Relaxed structures: HfZrSe4

In HfZrSe4, one Se atom in 24 (site 4 of 4) was replaced by P, S or Cl. All runs used one cell of 36 atoms, in which the atoms and the lattice relaxed.

HfZrSe4 (P-3m1), relaxed in r2SCAN+rVV10 (VASP):
{"group": "P-3m1", "cell": {"a": 3.77, "c": 24.813}, "sites": [["Hf", "2c", 0, 0, 0.3751], ["Se", "2d", "1/3", "2/3", 0.0614], ["Se", "2d", "1/3", "2/3", 0.3127], ["Se", "2d", "1/3", "2/3", 0.5625], ["Se", "2d", "1/3", "2/3", 0.8113], ["Zr", "2c", 0, 0, 0.1251]]}

P substituting for Se (site 4 of 4) in HfZrSe4 (P-3m1), 1 in 24, relaxed in PBE+D3(BJ) (VASP):
{"group": "P31m", "cell": {"a": 6.44, "c": 23.921}, "sites": [["Hf", "3c", 0, 0.324, 0.6229], ["Hf", "3c", 0, 0.3336, 0.3773], ["P", "1a", 0, 0, 0.5625], ["Se", "1a", 0, 0, 0.0579], ["Se", "1a", 0, 0, 0.3111], ["Se", "1a", 0, 0, 0.8062], ["Se", "2b", "1/3", "2/3", 0.0579], ["Se", "2b", "1/3", "2/3", 0.3111], ["Se", "2b", "1/3", "2/3", 0.5583], ["Se", "2b", "1/3", "2/3", 0.8062], ["Se", "3c", 0, 0.6621, 0.6902], ["Se", "3c", 0, 0.6666, 0.9406], ["Se", "3c", 0, 0.6667, 0.1923], ["Se", "3c", 0, 0.6683, 0.4434], ["Zr", "3c", 0, 0.3332, 0.8733], ["Zr", "3c", 0, 0.3333, 0.1251]]}

S substituting for Se (site 4 of 4) in HfZrSe4 (P-3m1), 1 in 24, relaxed in PBE+D3(BJ) (VASP):
{"group": "P31m", "cell": {"a": 6.443, "c": 24.205}, "sites": [["Hf", "3c", 0, 0.6665, 0.3753], ["Hf", "3c", 0, 0.6704, 0.6239], ["S", "1a", 0, 0, 0.5664], ["Se", "1a", 0, 0, 0.0584], ["Se", "1a", 0, 0, 0.3099], ["Se", "1a", 0, 0, 0.8085], ["Se", "2b", "1/3", "2/3", 0.0584], ["Se", "2b", "1/3", "2/3", 0.3099], ["Se", "2b", "1/3", "2/3", 0.559], ["Se", "2b", "1/3", "2/3", 0.8085], ["Se", "3c", 0, 0.3328, 0.4407], ["Se", "3c", 0, 0.3333, 0.9413], ["Se", "3c", 0, 0.3333, 0.1912], ["Se", "3c", 0, 0.3358, 0.6896], ["Zr", "3c", 0, 0.6667, 0.1248], ["Zr", "3c", 0, 0.6667, 0.8749]]}

Cl substituting for Se (site 4 of 4) in HfZrSe4 (P-3m1), 1 in 24, spin-polarized, relaxed in PBE+D3(BJ) (VASP):
{"group": "P31m", "cell": {"a": 6.43, "c": 24.265}, "sites": [["Cl", "1a", 0, 0, 0.4346], ["Hf", "3c", 0, 0.3334, 0.6258], ["Hf", "3c", 0, 0.3498, 0.3736], ["Se", "1a", 0, 0, 0.1913], ["Se", "1a", 0, 0, 0.6909], ["Se", "1a", 0, 0, 0.9419], ["Se", "2b", "1/3", "2/3", 0.1915], ["Se", "2b", "1/3", "2/3", 0.4412], ["Se", "2b", "1/3", "2/3", 0.6909], ["Se", "2b", "1/3", "2/3", 0.9419], ["Se", "3c", 0, 0.6667, 0.8091], ["Se", "3c", 0, 0.6667, 0.0585], ["Se", "3c", 0, 0.6669, 0.5601], ["Se", "3c", 0, 0.6732, 0.3094], ["Zr", "3c", 0, 0.3333, 0.8756], ["Zr", "3c", 0, 0.3334, 0.1247]]}

Cl substituting for Se (site 4 of 4) in HfZrSe4 (P-3m1), 1 in 24, spin-polarized, relaxed in r2SCAN+rVV10 (VASP):
{"group": "P31m", "cell": {"a": 6.51, "c": 24.813}, "sites": [["Cl", "1a", 0, 0, 0.5675], ["Hf", "3c", 0, 0.648, 0.6258], ["Hf", "3c", 0, 0.6666, 0.375], ["Se", "1a", 0, 0, 0.0611], ["Se", "1a", 0, 0, 0.3127], ["Se", "1a", 0, 0, 0.8106], ["Se", "2b", "1/3", "2/3", 0.0611], ["Se", "2b", "1/3", "2/3", 0.3127], ["Se", "2b", "1/3", "2/3", 0.5608], ["Se", "2b", "1/3", "2/3", 0.8105], ["Se", "3c", 0, 0.326, 0.6871], ["Se", "3c", 0, 0.333, 0.4379], ["Se", "3c", 0, 0.3333, 0.9384], ["Se", "3c", 0, "1/3", 0.1889], ["Zr", "3c", 0, 0.6666, 0.8747], ["Zr", "3c", 0, 0.6667, 0.1249]]}
